ZrPdPtSiGe (C222)

This crystal was derived from ZrNi2Si2 (I4/mmm) by replacing Ni by Pt, then replacing 50% of the Pt by Pd in an ordered pattern, then making a 1 + 1 superlattice of Si and Ge (110) planes.

Structure relaxed by r2SCAN in the program VASP. Relaxed separately: the machine-learned potential PET-OMAD-S, BEEF-vdW (VASP) and LDA (GPAW).

Computing times, on virtual CPUs of a shared Intel Xeon server
Method | k-points | One run
r2SCAN (VASP) | 6×5×6 | not given
BEEF-vdW (VASP) | 6×5×6 | not given
LDA (GPAW) | 6×5×6 | 2.2 min on 4 CPUs
TPSS (VASP) | 6×5×6 | not given
PET-OMAD-S | n/a | under 1 s on 1 CPU
One run is the wall time to compute the 10-atom cell from scratch, at fixed geometry with those k-points, plus any analysis of its bands, orbitals and charges, which differs between methods.

Optical values are for the mean permittivity over polarisations, from direct transitions, broadened by 0.1 eV or more, and lack excitons, local fields and phonons. They have a k-mesh of their own (8×8×8), which can leave them a few per cent off. Free electrons have Gaussian fillings of 0.2 eV here, and an assumed damping of 0.1 eV. In tests on known metals, the reflectance of orange or red light was typically 5 points off, but up to 30 in coloured ones such as copper and gold. In tests on known crystals, the index and extinction at 193 nm were typically 0.1 off, and at times 0.6. BEEF-vdW is a GGA with nonlocal correlation for dispersion forces, fitted with surface chemistry in mind. The density of states is a broadened average over interpolated bands, and can be 20% or more from the value at the Fermi level itself.

The crystal is orthorhombic (C222). Its primitive cell in extended XYZ format, in Å:
10
Lattice="-5.6552 0 0 0 0 -5.7087 2.8276 -5.1239 0" pbc="T T T"
Ge 0 -3.953 0
Ge -2.828 -1.171 0
Si -2.828 -3.979 -2.854
Si 0 -1.145 -2.854
Pt 1.414 -2.562 -4.229
Pt -1.414 -2.562 -1.479
Pd -1.414 -2.562 -4.25
Pd 1.414 -2.562 -1.458
Zr 0 0 0
Zr -2.828 0 -2.854

At 0 K, PET-OMAD-S finds no imaginary vibration in a supercell of 80 atoms.

Property | r2SCAN | PET-OMAD-S | BEEF-vdW | LDA
Formation energy (eV/atom) | −0.725 | −0.759 | −0.619 | −0.743
Volume per atom (Å³) | 16.54 | 16.14 | 16.94 | 15.91
Reflectance at 589 nm (%) | 50.6 | n/a | 50.9 | 51.1
Refractive index at 589 nm | 2.96 | n/a | 3.02 | 2.91
Extinction coefficient at 193 nm | 2.08 | n/a | 2.25 | 2.06
Bulk modulus (GPa) | n/a | 166 | n/a | n/a
Density of states within 0.4 eV of E_F (states/eV per atom) | 0.52 | n/a | 0.57 | 0.56

It has no band gap in r2SCAN, and the states at the Fermi level are mainly Zr d, Pd d and Pt d.